Computed properties of Pb3HfSn2S9 (Cmmm)

Pb3HfSn2S9 was built from Pb3HfTi2O9 (Cmmm; itself made from PbTiO3 by substitution) by replacing O by S, then replacing Ti by Sn.

r2SCAN: meta-GGA DFT (VASP), gave the structure
PBEsol: plane-wave DFT (GPAW), relaxed for itself
PET-MAD-S 1.6: machine-learned potential, relaxed for itself
rVV10: plane-wave DFT (VASP), at the r2SCAN geometry

Computing times, on virtual CPUs of a shared server
Method | k-points | One run
r2SCAN (VASP) | 5×5×6 | not given
r2SCAN (GPAW) | 5×5×6 | 35 min on 8 CPUs
PBEsol (GPAW) | 5×5×6 | 5.7 min on 8 CPUs
LAK (VASP) | 5×5×6 | not given
PET-MAD-S 1.6 | n/a | under 1 s on 1 CPU
One run is the wall time to compute the 15-atom cell from scratch, at fixed geometry with those k-points, plus any analysis of its bands, orbitals and charges, which differs between methods.

A machine-learned potential finds that this structure, once disturbed, distorts and gains at least 153 meV per atom. The density of states is a broadened average over interpolated bands, and can be 20% or more from the value at the Fermi level itself. The orbitals' densities at the program's own Fermi level add up to more than the r2SCAN density of states. Two such values in three are over 10% too low, and some by half. The formation energy's elemental references include the S8 molecule.

{"space_group": "Cmmm (No. 65)", "abc_angstrom": [6.971, 22.102, 4.903], "angles": [90, 90, 90], "sites": [["S", "8q", 0.2363, 0.0767, 0.5], ["S", "4i", 0, 0.1787, 0], ["S", "4f", 0.25, 0.25, 0.5], ["S", "2b", 0, 0.5, 0], ["Sn", "4j", 0, 0.1584, 0.5], ["Hf", "2c", 0, 0.5, 0.5], ["Pb", "2a", 0, 0, 0], ["Pb", "4i", 0, 0.301, 0]]}

Method | Formation energy (eV/atom) | Volume per atom (Å³) | Density of states within 0.4 eV of E_F (states/eV per atom)
r2SCAN | −0.551 | 25.18 | 0.22
PBEsol | −0.443 | 24.82 | 0.28
PET-MAD-S 1.6 | −0.584 | 25.20 | n/a
rVV10 | n/a | n/a | 0.27

It has no band gap in r2SCAN, and the states at the Fermi level are mainly S p.

At 0 K, PET-MAD-S 1.6 finds it unstable, with imaginary vibration at the zone centre (down to 135i cm⁻¹).